Relaxed structures: VRh

In VRh, one V atom in 16 was replaced by Fe or Hf. All runs used one cell of 32 atoms, in which the atoms and the lattice relaxed.

Fe substituting for V in VRh (P4/mmm), 1 in 16, spin-polarized, relaxed in PBEsol:
{"group": "I4/mmm", "cell": {"a": 7.617, "c": 14.469}, "sites": [["Fe", "2a", 0, 0, 0], ["Rh", "16n", 0, 0.2476, 0.126], ["Rh", "16n", 0, 0.2499, 0.3792], ["V", "2b", 0, 0, 0.5], ["V", "4c", 0, 0.5, 0], ["V", "4d", 0, 0.5, 0.25], ["V", "4e", 0, 0, 0.255], ["V", "8f", 0.25, 0.25, 0.25], ["V", "8h", 0.2363, 0.2363, 0]]}

Hf substituting for V in VRh (P4/mmm), 1 in 16, relaxed in PBEsol:
{"group": "I4/mmm", "cell": {"a": 7.693, "c": 14.507}, "sites": [["Hf", "2a", 0, 0, 0], ["Rh", "16n", 0, 0.2484, 0.3715], ["Rh", "16n", 0, 0.2559, 0.1263], ["V", "2b", 0, 0, 0.5], ["V", "4c", 0, 0.5, 0], ["V", "4d", 0, 0.5, 0.25], ["V", "4e", 0, 0, 0.2463], ["V", "8f", 0.25, 0.25, 0.25], ["V", "8h", 0.2325, 0.2325, 0.5]]}
